CoPtF4 (Cmmm)

This crystal was modelled from CoNiF4 (P2/m; itself made from NiF2 by substitution) by replacing Ni by Pt.

How was it computed?
The geometry is from PBE (GPAW, 650 eV cutoff) under symmetry constraints. Single-point runs followed with the hybrid HSE06 (VASP) and LAK (VASP).

Computing times, on virtual CPUs of a shared server
Method | k-points | One run
PBE (GPAW) | 7×7×11 | 1.8 min on 8 CPUs
LAK (VASP) | 7×7×11 | not given
HSE06 (VASP) | 4×4×6 | not given
One run is the wall time to compute the 6-atom cell from scratch, at fixed geometry with those k-points, plus any analysis of its bands, orbitals and charges, which differs between methods.

Spin-orbit coupling is left out of the properties listed below, though the crystal holds Pt. The spins were started parallel, and another order may lie lower. A review of the runs doubts the spin moment per atom, band gap and formation energy from PBE (GPAW), LAK (VASP) and HSE06 (VASP), as the run may have ended in a false, metastable or unconverged electronic or spin state.

Where are the atoms?
Orthorhombic, Cmmm (No. 65), with a = 7.010 Å, b = 7.134 Å, c = 3.272 Å
F 4i (0, 0.280, 0), 4h (0.184, 0, 1/2)
Co 2a (0, 0, 0)
Pt 2c (0, 1/2, 1/2)

Co has 6 F at 2.00 to 2.08 Å; Pt has 6 F at 2.22 to 2.27 Å.

What does the calculation predict?
Band gap (eV): PBE gives 0.00, HSE06 gives 2.54, LAK gives 0.00
Formation energy (eV/atom): PBE gives −1.145
Spin moment per atom (μB): PBE gives 0.17, HSE06 gives 0.17, LAK gives 0.52
Volume per atom (Å³): PBE gives 13.63

It has no band gap in PBE. Local-orbital PBE in the program CP2K has no result, as it didn't converge within the allowed steps. The machine-learned potential SevenNet-0 has no result, as it relaxes the crystal to another structure.